Relaxed structures: In4P3As

Biaxial strain was applied to In4P3As in the (010) plane. Positive strain is tensile. Indices refer to the conventional cell of the ordered crystal (Cm). On the cubic axes of the simpler crystal in which P and As aren't told apart, (010) is of the type {110}. The atoms and the rest of the lattice relaxed, so that the only stress is the imposed one.

In4P3As (Cm), -1% biaxial strain in the (010) plane, relaxed in PBEsol (VASP):
{"group": "Cm", "cell": {"a": 13.769, "b": 4.227, "c": 7.188, "beta": 100.07}, "sites": [["As", "2a", 0.1871, 0, 0.0628], ["In", "2a", 0.001, 0.5, 0.499], ["In", "2a", 0.2507, 0, 0.7424], ["In", "2a", 0.2522, 0.5, 0.2564], ["In", "2a", 0.4946, 0.5, 0.9976], ["P", "2a", 0.188, 0.5, 0.5644], ["P", "2a", 0.4373, 0, 0.8109], ["P", "2a", 0.4391, 0.5, 0.3166]]}

In4P3As (Cm), -0.5% biaxial strain in the (010) plane, relaxed in PBEsol (VASP):
{"group": "Cm", "cell": {"a": 13.838, "b": 4.211, "c": 7.224, "beta": 100.07}, "sites": [["As", "2a", 0.187, 0, 0.0623], ["In", "2a", 0.0012, 0.5, 0.4995], ["In", "2a", 0.2509, 0, 0.7431], ["In", "2a", 0.2524, 0.5, 0.257], ["In", "2a", 0.4948, 0.5, 0.9981], ["P", "2a", 0.1878, 0.5, 0.5638], ["P", "2a", 0.4371, 0, 0.8103], ["P", "2a", 0.4389, 0.5, 0.3159]]}

In4P3As (Cm), +0.5% biaxial strain in the (010) plane, relaxed in PBEsol (VASP):
{"group": "Cm", "cell": {"a": 13.977, "b": 4.182, "c": 7.297, "beta": 100.07}, "sites": [["As", "2a", 0.3133, 0.5, 0.9388], ["In", "2a", 0.0048, 0, 0.0008], ["In", "2a", 0.2473, 0, 0.7419], ["In", "2a", 0.2488, 0.5, 0.2557], ["In", "2a", 0.4985, 0, 0.4995], ["P", "2a", 0.0616, 0, 0.6851], ["P", "2a", 0.0632, 0.5, 0.1907], ["P", "2a", 0.3125, 0, 0.4374]]}

In4P3As (Cm), +1% biaxial strain in the (010) plane, relaxed in PBEsol (VASP):
{"group": "Cm", "cell": {"a": 14.047, "b": 4.168, "c": 7.333, "beta": 100.07}, "sites": [["As", "2a", 0.3135, 0.5, 0.9394], ["In", "2a", 0.0046, 0, 0.0002], ["In", "2a", 0.2471, 0, 0.7415], ["In", "2a", 0.2486, 0.5, 0.2553], ["In", "2a", 0.4984, 0, 0.4989], ["P", "2a", 0.0618, 0, 0.6856], ["P", "2a", 0.0634, 0.5, 0.1911], ["P", "2a", 0.3127, 0, 0.438]]}

In4P3As (Cm), +1% biaxial strain in the (010) plane, other dimensions held, relaxed in PBEsol (VASP):
{"group": "Cm", "cell": {"a": 14.047, "b": 4.196, "c": 7.333, "beta": 100.07}, "sites": [["As", "2a", 0.3133, 0.5, 0.9388], ["In", "2a", 0.0047, 0, 0.0007], ["In", "2a", 0.2473, 0, 0.7419], ["In", "2a", 0.2488, 0.5, 0.2557], ["In", "2a", 0.4985, 0, 0.4994], ["P", "2a", 0.0616, 0, 0.6852], ["P", "2a", 0.0633, 0.5, 0.1908], ["P", "2a", 0.3125, 0, 0.4375]]}
